Tetragonal Co6PtNi from first principles

Co6PtNi was modelled from Fe6PtNi (P4/mmm; itself made from PtCu3 by substitution) by replacing Fe by Co.

Method
We optimised the atoms and lattice with plane-wave PBEsol in GPAW, keeping the symmetry. For comparison we relaxed it with the machine-learned potential SevenNet-0 and PBE+rVV10L (VASP).

Computing times, on virtual CPUs of a shared server
Method | k-points | One run
PBEsol (GPAW) | 10×10×6 | 5.9 min on 8 CPUs
PBE+rVV10L (VASP) | 10×10×6 | not given
SevenNet-0 | n/a | under 1 s on 1 CPU
One run is the wall time to compute the 8-atom cell from scratch, at fixed geometry with those k-points, plus any analysis of its bands, orbitals and charges, which differs between methods.

The cell's proportions changed by 25% as it relaxed. The density of states is a broadened average over interpolated bands, and can be 20% or more from the value at the Fermi level itself. The spins were started parallel, and another order may lie lower.

Properties
Property | PBEsol | SevenNet-0 | PBE+rVV10L
Formation energy (eV/atom) | −0.010 | −0.011 | −0.017
Spin moment per atom (μB) | 1.39 | n/a | 1.40
Volume per atom (Å³) | 11.14 | 11.53 | 11.43
Bulk modulus (GPa) | n/a | 201 | n/a
Density of states at E_F (states/eV per atom) | 1.10 | n/a | 1.13

It has no band gap in PBEsol, and the states at the Fermi level are mainly Co d.

Stability
At 0 K, SevenNet-0 finds no imaginary vibration in a supercell of 32 atoms.

Structure
Tetragonal, P4/mmm (No. 123), with a = 3.558 Å, c = 7.041 Å
Co 1c (1/2, 1/2, 0), 4i (0, 1/2, 0.261), 1d (1/2, 1/2, 1/2)
Ni 1b (0, 0, 1/2)
Pt 1a (0, 0, 0)